Relaxed structures from a DFT study of InGaZnO4 (R3m) with Ge on 25% of the Zn sites (3.1×10²¹ cm⁻³); crystal with Ga and Zn in separate layers, periodic array of neutral dopants, at the undoped r2SCAN lattice

They can include metastable forms, forms that only their symmetry keeps from distorting, and reference structures, such as a clean host or a free molecule. Many lattices were held, and may come from another functional.

A doped cell (Ga4GeIn4Zn3O16), relaxed in r2SCAN on the undoped crystal's lattice:
{"group": "R3m", "cell": {"a": 6.621, "c": 25.765}, "sites": [["Ga", "3a", 0, 0, 0.57], ["Ga", "9b", 0.1669, 0.3338, 0.899], ["Ge", "3a", 0, 0, 0.0008], ["In", "3a", 0, 0, 0.7823], ["In", "9b", 0.1691, 0.3381, 0.1173], ["O", "3a", 0, 0, 0.0717], ["O", "3a", 0, 0, 0.495], ["O", "3a", 0, 0, 0.6464], ["O", "3a", 0, 0, 0.9034], ["O", "9b", 0.0025, 0.5013, 0.076], ["O", "9b", 0.0061, 0.5031, 0.9077], ["O", "9b", 0.0262, 0.5131, 0.6481], ["O", "9b", 0.1687, 0.3374, 0.8246], ["Zn", "9b", 0.1681, 0.3363, 0.3335]]}
